Relaxed structures: MoRu

Hydrostatic pressure was applied to MoRu. The atoms and the lattice relaxed at each pressure.

MoRu (P-6m2), relaxed in vdW-DF-cx (VASP):
{"group": "P-6m2", "cell": {"a": 2.742, "c": 4.406}, "sites": [["Mo", "1b", 0, 0, 0.5], ["Ru", "1e", "2/3", "1/3", 0]]}

MoRu (P-6m2), relaxed in rev-vdW-DF2 (CP2K):
{"group": "P-6m2", "cell": {"a": 2.767, "c": 4.439}, "sites": [["Mo", "1b", 0, 0, 0.5], ["Ru", "1e", "2/3", "1/3", 0]]}

MoRu (P-6m2), at 2.5 GPa, relaxed in r2SCAN (our DFT code):
{"group": "P-6m2", "cell": {"a": 2.745, "c": 4.415}, "sites": [["Mo", "1b", 0, 0, 0.5], ["Ru", "1e", "2/3", "1/3", 0]]}

MoRu (P-6m2), at 2.5 GPa, relaxed in PBEsol (our DFT code):
{"group": "P-6m2", "cell": {"a": 2.732, "c": 4.391}, "sites": [["Mo", "1b", 0, 0, 0.5], ["Ru", "1e", "2/3", "1/3", 0]]}

MoRu (P-6m2), at 2.5 GPa, relaxed in rev-vdW-DF2 (CP2K):
{"group": "P-6m2", "cell": {"a": 2.759, "c": 4.426}, "sites": [["Mo", "1b", 0, 0, 0.5], ["Ru", "1e", "2/3", "1/3", 0]]}

MoRu (P-6m2), at 5 GPa, relaxed in r2SCAN (our DFT code):
{"group": "P-6m2", "cell": {"a": 2.737, "c": 4.403}, "sites": [["Mo", "1b", 0, 0, 0.5], ["Ru", "1e", "2/3", "1/3", 0]]}

MoRu (P-6m2), at 5 GPa, relaxed in PBEsol (our DFT code):
{"group": "P-6m2", "cell": {"a": 2.724, "c": 4.379}, "sites": [["Mo", "1b", 0, 0, 0.5], ["Ru", "1e", "2/3", "1/3", 0]]}

MoRu (P-6m2), at 5 GPa, relaxed in rev-vdW-DF2 (CP2K):
{"group": "P-6m2", "cell": {"a": 2.752, "c": 4.415}, "sites": [["Mo", "1b", 0, 0, 0.5], ["Ru", "1e", "2/3", "1/3", 0]]}

MoRu (P-6m2), at 7.5 GPa, relaxed in r2SCAN (our DFT code):
{"group": "P-6m2", "cell": {"a": 2.73, "c": 4.393}, "sites": [["Mo", "1b", 0, 0, 0.5], ["Ru", "1e", "2/3", "1/3", 0]]}

MoRu (P-6m2), at 7.5 GPa, relaxed in PBEsol (our DFT code):
{"group": "P-6m2", "cell": {"a": 2.717, "c": 4.368}, "sites": [["Mo", "1b", 0, 0, 0.5], ["Ru", "1e", "2/3", "1/3", 0]]}

MoRu (P-6m2), at 7.5 GPa, relaxed in vdW-DF-cx (VASP):
{"group": "P-6m2", "cell": {"a": 2.72, "c": 4.374}, "sites": [["Mo", "1b", 0, 0, 0.5], ["Ru", "1e", "2/3", "1/3", 0]]}

MoRu (P-6m2), at 7.5 GPa, relaxed in rev-vdW-DF2 (CP2K):
{"group": "P-6m2", "cell": {"a": 2.744, "c": 4.404}, "sites": [["Mo", "1b", 0, 0, 0.5], ["Ru", "1e", "2/3", "1/3", 0]]}
